Relaxed structures from a DFT study of InAs (F-43m) with Si on 6.25% of the In sites (1.1×10²¹ cm⁻³); periodic array of neutral dopants, at the undoped r2SCAN+rVV10 lattice

They can include metastable forms, forms that only their symmetry keeps from distorting, and reference structures, such as a clean host or a free molecule. Many lattices were held, and may come from another functional.

A doped cell (In15SiAs16), relaxed in r2SCAN on the undoped crystal's lattice:
{"group": "I-43m", "cell": {"a": 12.165}, "sites": [["As", "8c", 0.1149, 0.1149, 0.1149], ["As", "24g", 0.1236, 0.373, 0.373], ["In", "6b", 0, 0, 0.5], ["In", "24g", 0.0027, 0.2473, 0.7527], ["Si", "2a", 0, 0, 0]]}
